Relaxed structures: PbSnSe2

In PbSnSe2, one Se atom in 16 (site 4 of 4) was replaced by P or S. All runs used one cell of 32 atoms, in which the atoms and the lattice relaxed.

PbSnSe2 (P2/m), relaxed in PBEsol (our DFT code):
{"group": "P2/m", "cell": {"a": 8.489, "b": 6.019, "c": 9.505, "beta": 116.44}, "sites": [["Pb", "2m", 0.123, 0, 0.2456], ["Pb", "2n", 0.2514, 0.5, 0.9998], ["Se", "1c", 0, 0, 0.5], ["Se", "1g", 0.5, 0, 0.5], ["Se", "2m", 0.2622, 0, 0.9994], ["Se", "2n", 0.1286, 0.5, 0.2566], ["Se", "2n", 0.3716, 0.5, 0.7429], ["Sn", "1f", 0, 0.5, 0.5], ["Sn", "1h", 0.5, 0.5, 0.5], ["Sn", "2m", 0.3725, 0, 0.7445]]}

PbSnSe2 (P2/m), relaxed in LDA (CP2K):
{"group": "P2/m", "cell": {"a": 8.388, "b": 5.945, "c": 9.392, "beta": 116.42}, "sites": [["Pb", "2m", 0.1231, 0, 0.246], ["Pb", "2n", 0.2506, 0.5, 0.9998], ["Se", "1c", 0, 0, 0.5], ["Se", "1g", 0.5, 0, 0.5], ["Se", "2m", 0.2597, 0, 0.9995], ["Se", "2n", 0.1279, 0.5, 0.2553], ["Se", "2n", 0.3724, 0.5, 0.7446], ["Sn", "1f", 0, 0.5, 0.5], ["Sn", "1h", 0.5, 0.5, 0.5], ["Sn", "2m", 0.3731, 0, 0.7458]]}

P substituting for Se (site 4 of 4) in PbSnSe2 (P2/m), 1 in 16, relaxed in PBEsol (our DFT code):
32
Lattice="4.2331 -8.4853 0 8.4758 0.0048 6.002 -8.4758 -0.0048 6.002" pbc="T T T"
Pb 2.208 -8.411 3.001
Pb 6.258 -8.399 3.001
Se -0.006 -6.305 3.001
P 4.238 -6.274 3.001
Sn 2.25 -4.356 3.001
Sn 6.224 -4.334 3.001
Se -0.016 -2.169 3.001
Se 4.237 -2.167 3.001
Pb 4.236 -6.403 5.891
Sn -0.005 -6.317 6.002
Sn 8.471 -6.313 6.002
Se -6.356 -4.25 6.001
Se -2.125 -4.249 6.001
Se 2.12 -4.245 6.003
Se 6.351 -4.244 6.003
Sn -4.237 -2.157 6.003
Sn 4.239 -2.153 6.001
Pb -0.003 -2.103 6.001
Pb 8.473 -2.098 6.003
Se -6.247 -0.015 6.005
Se -2.231 -0.001 6.001
Se 2.229 -0.01 5.999
Se 6.245 0.004 6.003
Pb -4.24 -6.407 6.113
Pb 2.126 -8.485 9.003
Pb 6.334 -8.483 9.003
Se -0.003 -6.321 9.003
Se 4.235 -6.289 9.003
Sn 2.144 -4.242 9.003
Sn 6.34 -4.237 9.003
Se 0.001 -2.177 9.003
Se 4.24 -2.156 9.003

P substituting for Se (site 4 of 4) in PbSnSe2 (P2/m), 1 in 16, relaxed in LDA (CP2K):
32
Lattice="4.1793 -8.383 0 8.3716 0.0065 5.927 -8.3716 -0.0065 5.927" pbc="T T T"
Pb 2.189 -8.317 2.964
Pb 6.176 -8.299 2.964
Se -0.008 -6.238 2.964
P 4.183 -6.21 2.964
Sn 2.213 -4.306 2.964
Sn 6.149 -4.28 2.964
Se -0.016 -2.127 2.964
Se 4.186 -2.131 2.964
Pb 4.182 -6.321 5.818
Se 2 -8.381 5.926
Se 10.371 -8.374 5.928
Sn -0.006 -6.256 5.928
Sn 8.366 -6.249 5.926
Se -6.28 -4.197 5.927
Se -2.099 -4.194 5.927
Se 2.092 -4.191 5.927
Se 6.272 -4.188 5.928
Sn -4.185 -2.124 5.928
Pb -0.002 -2.082 5.927
Sn 4.187 -2.117 5.926
Pb 8.369 -2.075 5.927
Se -6.195 -0.011 5.93
Se 2.177 -0.004 5.924
Pb -4.189 -6.327 6.036
Se -0.005 -6.258 8.891
Se 4.181 -6.227 8.891
Sn 2.122 -4.193 8.891
Sn 6.264 -4.191 8.891
Se 0.002 -2.136 8.891
Se 4.184 -2.119 8.891
Pb -2.079 -0.002 8.891
Pb 2.068 -0.004 8.891

S substituting for Se (site 4 of 4) in PbSnSe2 (P2/m), 1 in 16, relaxed in PBEsol (our DFT code):
32
Lattice="4.2292 -8.4903 0 8.4706 0.0061 6.005 -8.4706 -0.0061 6.005" pbc="T T T"
Pb 2.147 -8.469 3.002
Pb 6.318 -8.463 3.002
Se 0.002 -6.32 3.002
S 4.234 -6.288 3.002
Sn 2.164 -4.293 3.002
Sn 6.294 -4.286 3.002
Se 0.019 -2.193 3.002
Se 4.208 -2.158 3.002
Se -2.021 -8.493 6.006
Se 2.007 -8.48 6.003
Se 6.449 -8.487 6.004
Se 10.477 -8.474 6.007
Pb 4.234 -6.403 5.957
Sn -0.005 -6.328 6.003
Sn 8.466 -6.322 6.007
Se -6.351 -4.249 6.004
Se -2.128 -4.244 6.006
Se 2.119 -4.243 6.006
Se 6.342 -4.237 6.004
Sn -4.234 -2.17 6.003
Sn 4.237 -2.164 6.007
Pb -0.002 -2.093 6.006
Pb 8.469 -2.087 6.004
Pb -4.237 -6.409 6.053
Se -0.012 -6.3 9.007
Se 4.233 -6.308 9.007
Sn 2.117 -4.251 9.007
Sn 6.35 -4.248 9.007
Se -0.024 -2.192 9.007
Se 4.26 -2.159 9.007
Pb -2.128 -0.006 9.007
Pb 2.121 -0.01 9.007

S substituting for Se (site 4 of 4) in PbSnSe2 (P2/m), 1 in 16, relaxed in LDA (CP2K):
32
Lattice="4.1776 -8.3936 0 8.372 0.0084 5.9328 -8.372 -0.0084 5.9328" pbc="T T T"
Pb 2.107 -8.379 2.966
Pb 6.22 -8.368 2.966
Se 0.019 -6.257 2.966
S 4.208 -6.223 2.966
Sn 2.109 -4.239 2.966
Sn 6.199 -4.244 2.966
Se 0.036 -2.153 2.966
Se 4.177 -2.117 2.966
Se -2.004 -8.393 5.934
Se 2.022 -8.382 5.931
Se 6.368 -8.385 5.932
Se 10.394 -8.374 5.935
Sn -0.023 -6.272 5.931
Pb 4.166 -6.33 5.888
Sn 8.349 -6.263 5.935
Se -6.261 -4.196 5.932
Se -2.087 -4.196 5.934
Se 2.111 -4.188 5.933
Se 6.285 -4.187 5.932
Sn -4.201 -2.141 5.932
Pb -0.02 -2.077 5.935
Sn 4.171 -2.133 5.933
Pb 8.352 -2.068 5.931
Pb -4.206 -6.338 5.977
Se 0.003 -6.239 8.899
Se 4.198 -6.242 8.899
Sn 2.071 -4.206 8.899
Sn 6.254 -4.203 8.899
Se -0.003 -2.148 8.899
Se 4.224 -2.116 8.899
Pb -2.113 -0.013 8.899
Pb 2.072 -0.014 8.899
